Computed properties of SrCaZr2O6 (P4mm)

SrCaZr2O6 was modelled from SrPbTi2O6 (P4mm; itself made from PbTiO3 by substitution) by replacing Pb by Ca, then replacing Ti by Zr.

r2SCAN: meta-GGA DFT (VASP), gave the structure
PBEsol: plane-wave DFT (Quantum ESPRESSO), relaxed for itself
MACE-MPA-0+D3(BJ): machine-learned potential, relaxed for itself

Computing times, on virtual CPUs of a shared server
Method | k-points | One run
r2SCAN (VASP) | 7×7×3 | not given
r2SCAN (GPAW) | 7×7×3 | 14 min on 6 CPUs
PBEsol (Quantum ESPRESSO) | 7×7×3 | not given
r2SCAN+rVV10 (VASP) | 7×7×3 | not given
MACE-MPA-0+D3(BJ) | n/a | under 1 s on 1 CPU
One run is the wall time to compute the 10-atom cell from scratch, at fixed geometry with those k-points, plus any analysis of its bands, orbitals and charges, which differs between methods.

A machine-learned potential finds that this structure, once disturbed, distorts and gains at least 78 meV per atom.

{"space_group": "P4mm (No. 99)", "abc_angstrom": [4.1, 4.1, 8.504], "angles": [90, 90, 90], "sites": [["O", "2c", 0, 0.5, 0.2464], ["O", "1b", 0.5, 0.5, 0.5149], ["O", "2c", 0, 0.5, 0.7412], ["O", "1b", 0.5, 0.5, 0.0104], ["Zr", "1b", 0.5, 0.5, 0.2813], ["Zr", "1b", 0.5, 0.5, 0.7757], ["Sr", "1a", 0, 0, 0.0586], ["Ca", "1a", 0, 0, 0.5739]]}

At 0 K, MACE-MPA-0+D3(BJ) finds it unstable, with imaginary vibration at the zone centre (down to 32i cm⁻¹).

Property | Method and value
Band gap (eV) | r2SCAN gives 3.82, PBEsol gives 3.25
Formation energy (eV/atom) | r2SCAN gives −3.547, PBEsol gives −3.310, MACE-MPA-0+D3(BJ) gives −3.393
Volume per atom (Å³) | r2SCAN gives 14.29, PBEsol gives 14.11, MACE-MPA-0+D3(BJ) gives 14.63

In r2SCAN the gap is indirect; the valence edge is mainly O p; the conduction edge is mainly Zr d.